Relaxed structures: TiNb2Mo4Al

Films of TiNb2Mo4Al with (10-10) faces were cut to different thicknesses. Each has the bulk's composition, and bare surfaces. Indices refer to the conventional cell of the ordered crystal (R-3m). On the cubic axes of the simpler crystal in which Al and Ti aren't told apart, (10-10) is of the type {211}. The in-plane lattice was held at the bulk's, and all atoms relaxed.

The (10-10) surface of TiNb2Mo4Al (R-3m), 3.9 Å film, relaxed in r2SCAN:
24
Lattice="21.9564 0 0 0 4.5045 0 0 0 15.5826" pbc="T T F"
Nb 8.773 2.252 6.226
Al 14.238 2.252 6.214
Ti 3.085 2.252 6.299
Nb 19.739 2.252 6.292
Mo 0.186 2.252 6.868
Mo 16.99 2.252 6.912
Mo 5.913 2.252 7.044
Mo 11.433 2.252 7.004
Mo 15.623 0 7.635
Nb 12.923 0 7.68
Mo 4.557 0 7.774
Al 7.319 0 7.791
Mo 10.081 0 7.809
Ti 18.297 0 7.791
Nb 1.715 0 7.903
Mo 20.971 0 7.948
Mo 8.724 2.252 8.538
Mo 3.205 2.252 8.579
Mo 14.452 2.252 8.715
Mo 19.604 2.252 8.671
Ti 11.552 2.252 9.284
Nb 16.855 2.252 9.29
Al 0.4 2.252 9.369
Nb 5.865 2.252 9.357

The (10-10) surface of TiNb2Mo4Al (R-3m), 3.9 Å film, relaxed in PBEsol:
24
Lattice="21.7955 0 0 0 4.4718 0 0 0 15.5826" pbc="T T F"
Nb 8.706 2.236 6.24
Al 14.139 2.236 6.161
Ti 3.046 2.236 6.304
Nb 19.608 2.236 6.316
Mo 0.236 2.236 6.921
Mo 16.881 2.236 6.906
Mo 5.869 2.236 7.037
Mo 11.352 2.236 7.005
Mo 15.514 0 7.614
Nb 12.827 0 7.657
Mo 4.52 0 7.784
Al 7.265 0 7.791
Mo 10.011 0 7.799
Ti 18.163 0 7.791
Nb 1.703 0 7.926
Mo 20.812 0 7.968
Mo 8.662 2.236 8.546
Mo 3.179 2.236 8.578
Mo 14.295 2.236 8.661
Mo 19.445 2.236 8.677
Nb 5.825 2.236 9.343
Ti 11.484 2.236 9.279
Nb 16.717 2.236 9.267
Al 0.391 2.236 9.422

The (10-10) surface of TiNb2Mo4Al (R-3m), 5.2 Å film, relaxed in r2SCAN:
32
Lattice="21.9564 0 0 0 4.5045 0 0 0 16.8739" pbc="T T F"
Mo 0.767 2.252 6.357
Nb 20.347 2.252 6.48
Ti 3.667 2.252 6.635
Mo 6.101 2.252 6.742
Mo 11.683 2.252 6.711
Mo 17.074 2.252 6.719
Nb 9.021 2.252 6.832
Al 14.375 2.252 6.819
Mo 15.811 0 7.523
Nb 1.793 0 7.694
Nb 12.78 0 7.735
Ti 18.334 0 7.709
Mo 21.068 0 7.684
Mo 4.619 0 7.841
Al 7.306 0 7.895
Mo 10.031 0 8.015
Mo 19.244 2.252 8.859
Al 0.013 2.252 8.979
Mo 2.699 2.252 9.033
Nb 16.496 2.252 9.139
Nb 5.525 2.252 9.18
Mo 8.207 2.252 9.19
Ti 10.941 2.252 9.165
Mo 13.464 2.252 9.351
Nb 20.254 0 10.042
Mo 1.218 0 10.132
Al 14.9 0 10.055
Ti 3.652 0 10.239
Mo 12.201 0 10.155
Mo 17.592 0 10.163
Nb 8.928 0 10.394
Mo 6.552 0 10.517

The (10-10) surface of TiNb2Mo4Al (R-3m), 5.2 Å film, relaxed in PBEsol:
32
Lattice="21.7955 0 0 0 4.4718 0 0 0 16.8739" pbc="T T F"
Mo 0.77 2.236 6.429
Nb 20.161 2.236 6.52
Ti 3.638 2.236 6.62
Mo 6.054 2.236 6.748
Mo 11.605 2.236 6.725
Mo 16.992 2.236 6.747
Nb 8.947 2.236 6.805
Al 14.297 2.236 6.783
Mo 15.715 0 7.561
Nb 1.791 0 7.698
Nb 12.695 0 7.715
Ti 18.216 0 7.716
Mo 20.914 0 7.712
Mo 4.587 0 7.846
Al 7.261 0 7.848
Mo 9.963 0 7.978
Mo 19.098 2.236 8.896
Al 0.004 2.236 9.026
Mo 2.678 2.236 9.028
Nb 5.474 2.236 9.176
Mo 8.147 2.236 9.162
Ti 10.845 2.236 9.158
Nb 16.366 2.236 9.159
Mo 13.346 2.236 9.313
Mo 1.211 0 10.125
Mo 12.068 0 10.127
Al 14.763 0 10.091
Mo 17.455 0 10.149
Nb 20.114 0 10.069
Ti 3.627 0 10.254
Mo 6.495 0 10.445
Nb 8.899 0 10.354

The (10-10) surface of TiNb2Mo4Al (R-3m), 6.5 Å film, relaxed in r2SCAN:
40
Lattice="21.9564 0 0 0 4.5045 0 0 0 18.1653" pbc="T T F"
Ti 3.683 2.252 6.458
Mo 0.981 2.252 6.642
Mo 6.125 2.252 6.636
Al 14.554 2.252 6.596
Nb 20.272 2.252 6.643
Nb 9.05 2.252 6.698
Mo 11.759 2.252 6.691
Mo 17.352 2.252 6.735
Mo 15.798 0 7.552
Mo 4.611 0 7.712
Nb 12.901 0 7.697
Mo 21.113 0 7.727
Nb 1.83 0 7.807
Mo 10.088 0 7.802
Ti 18.389 0 7.786
Al 7.285 0 7.898
Al 0 2.252 9.083
Mo 2.735 2.252 9.067
Nb 5.509 2.252 9.077
Mo 8.309 2.252 9.067
Ti 10.978 2.252 9.083
Mo 13.647 2.252 9.099
Nb 16.447 2.252 9.088
Mo 19.222 2.252 9.098
Al 14.671 0 10.267
Mo 0.843 0 10.438
Ti 3.568 0 10.379
Mo 11.869 0 10.364
Nb 20.127 0 10.359
Nb 9.055 0 10.468
Mo 17.345 0 10.453
Mo 6.158 0 10.614
Mo 4.604 2.252 11.43
Nb 1.684 2.252 11.522
Mo 10.198 2.252 11.474
Nb 12.906 2.252 11.467
Mo 15.831 2.252 11.529
Mo 20.976 2.252 11.524
Al 7.403 2.252 11.569
Ti 18.274 2.252 11.707

The (10-10) surface of TiNb2Mo4Al (R-3m), 6.5 Å film, relaxed in PBEsol:
40
Lattice="21.7955 0 0 0 4.4718 0 0 0 18.1653" pbc="T T F"
Ti 3.633 2.236 6.499
Al 14.442 2.236 6.577
Mo 0.986 2.236 6.662
Mo 6.109 2.236 6.679
Nb 8.963 2.236 6.712
Mo 11.654 2.236 6.715
Mo 17.217 2.236 6.744
Nb 20.117 2.236 6.654
Mo 15.684 0 7.551
Nb 12.803 0 7.693
Mo 20.954 0 7.723
Nb 1.82 0 7.824
Mo 4.567 0 7.753
Mo 10.015 0 7.816
Ti 18.261 0 7.769
Al 7.235 0 7.901
Al 0 2.236 9.083
Mo 2.719 2.236 9.081
Nb 5.472 2.236 9.09
Mo 8.25 2.236 9.08
Ti 10.898 2.236 9.083
Mo 13.545 2.236 9.086
Nb 16.324 2.236 9.076
Mo 19.076 2.236 9.084
Mo 11.78 0 10.349
Al 14.561 0 10.264
Nb 19.976 0 10.341
Mo 0.842 0 10.443
Ti 3.534 0 10.396
Mo 17.229 0 10.413
Nb 8.992 0 10.472
Mo 6.112 0 10.614
Mo 4.579 2.236 11.421
Nb 1.679 2.236 11.512
Mo 10.142 2.236 11.45
Nb 12.832 2.236 11.453
Mo 15.686 2.236 11.487
Mo 20.809 2.236 11.503
Al 7.354 2.236 11.588
Ti 18.162 2.236 11.667
